Computed properties of Ir2BC (P-6m2)

This crystal was modelled from RuB (P-6m2) by making a 4 + 4 superlattice of B and C (0001) planes, then replacing Ru by Ir.

Method
VASP relaxed the cell in PBEsol, with PBE PAW potentials (B, C, Ir), a 520 eV cutoff, Gaussian smearing of 0.1 eV. That geometry also served for the hybrid HSE06 (VASP). A copy was also relaxed with the machine-learned potential SevenNet-l3i5.

Computing times, on virtual CPUs of a shared Intel Xeon server
Method | k-points | One run
PBEsol (VASP) | 13×13×2 | not given
r2SCAN (Quantum ESPRESSO) | 13×13×2 | 6.1 min on 8 CPUs
HSEsol (VASP) | 12×12×2 | not given
HSE06 (VASP) | 12×12×2 | not given
SevenNet-l3i5 | n/a | 1.1 s on 1 CPU
One run is the wall time to compute the 16-atom cell from scratch, at fixed geometry with those k-points, plus any analysis of its bands, orbitals and charges, which differs between methods. HSEsol (VASP) takes its exact exchange from every second k-point along each axis. HSE06 (VASP) takes its exact exchange from every second k-point along each axis.

A machine-learned potential finds that this structure, once disturbed, distorts and gains at least 155 meV per atom. The formation energy's elemental references include diamond-cubic C. HSE06 tends to make a metal's bands too wide and its moments too large, so a GGA is often nearer to measurement. The density of states is a broadened average over interpolated bands, and can be 20% or more from the value at the Fermi level itself. A review of the runs doubts the density of states from HSEsol (VASP) and HSE06 (VASP), as the average over energy may be far from the value at the Fermi level itself, and can even change the other way.

Structure
data_Ir2BC
_symmetry_space_group_name_H-M 'P-6m2'
_symmetry_Int_Tables_number 187
_cell_length_a 3.038
_cell_length_b 3.038
_cell_length_c 21.27
_cell_angle_alpha 90
_cell_angle_beta 90
_cell_angle_gamma 120
loop_
_atom_site_label
_atom_site_fract_x
_atom_site_fract_y
_atom_site_fract_z
C1 0.3333 0.6667 0.1909
C2 0.3333 0.6667 0.0637
B1 0.3333 0.6667 0.3137
B2 0.3333 0.6667 0.4374
Ir1 0 0 0.246
Ir2 0 0 0.1229
Ir3 0 0 0
Ir4 0 0 0.3734
Ir5 0 0 0.5

Stability
At 0 K, SevenNet-l3i5 finds it unstable, with imaginary vibration at the zone centre (down to 112i cm⁻¹). In PBEsol it is unstable against its elements.

Properties
Property | Method and value
Formation energy (eV/atom) | PBEsol gives 0.474, SevenNet-l3i5 gives 0.448
Volume per atom (Å³) | PBEsol gives 10.63, SevenNet-l3i5 gives 11.04
Density of states within 0.4 eV of E_F (states/eV per atom) | PBEsol gives 0.44, HSE06 gives 0.30

It has no band gap in PBEsol, and the states at the Fermi level are mainly Ir d. It has none in HSEsol or HSE06 either.